YPd2 (Fd-3m)

This crystal was derived from YbIr2 (Fd-3m) by replacing Ir by Pd, then replacing Yb by Y.

Structure relaxed by r2SCAN in the program VASP. Relaxed separately: the hybrid HSE06 (VASP), PBEsol (ABINIT) and the machine-learned potential PET-OMat-S.

Computing times, on virtual CPUs of a shared Intel Xeon server
Method | k-points | One run
r2SCAN (VASP) | 8×8×8 | not given
PBEsol (ABINIT) | 8×8×8 | 2 min on 6 CPUs
v2-sregTM (VASP) | 8×8×8 | not given
TPSS (VASP) | 8×8×8 | not given
HSE06 (VASP) | 6×6×6 | not given
PET-OMat-S | n/a | under 1 s on 1 CPU
PBEsol+DMFT (w2dynamics) | 12×12×12 | not given
One run is the wall time to compute the 6-atom cell from scratch, at fixed geometry with those k-points, plus any analysis of its bands, orbitals and charges, which differs between methods. HSE06 (VASP) takes its exact exchange from every second k-point along each axis. DMFT's k-points and times are for primitive cells, which can have fewer atoms, and one run covers its bands and all the iterations of its loop.

HSE06 tends to make a metal's bands too wide and its moments too large, so a GGA is often nearer to measurement. The density of states is a broadened average over interpolated bands, and can be 20% or more from the value at the Fermi level itself.

The crystal is cubic (Fd-3m). Its primitive cell in POSCAR format:
YPd2
1.0
0 3.8283 3.8283
3.8283 0 3.8283
3.8283 3.8283 0
Y Pd
2 4
Direct
0.75 0.75 0.75
0.5 0.5 0.5
0.125 0.125 0.125
0.625 0.125 0.125
0.125 0.125 0.625
0.125 0.625 0.125

Property | Method and value
Formation energy (eV/atom) | r2SCAN gives −0.829, HSE06 gives −0.945, PBEsol gives −0.812, PET-OMat-S gives −0.814
Volume per atom (Å³) | r2SCAN gives 18.70, HSE06 gives 18.71, PBEsol gives 18.17, PET-OMat-S gives 19.00
Bulk modulus (GPa) | PET-OMat-S gives 114
Density of states at E_F (states/eV per atom) | r2SCAN gives 0.45, HSE06 gives 0.29, PBEsol gives 0.49
Shear modulus (GPa) | PET-OMat-S gives 41
Debye temperature from elasticity (K) | PET-OMat-S gives 272
Highest phonon at Γ (cm⁻¹) | PET-OMat-S gives 252

It has no band gap in r2SCAN, and the states at the Fermi level are mainly Pd d and Y d. It has none in HSE06 either. Dynamical mean-field theory (PBEsol+DMFT in w2dynamics; U = 5.1 eV and J = 0.7 eV on Pd d) describes the paramagnet at 600 K. Such results depend on U and J. The paramagnet is a Fermi liquid. It has a mass enhancement of 1.0 and no large unscreened d moment.

At 0 K, PBEsol in the program VASP finds a vibration that is very soft or unstable.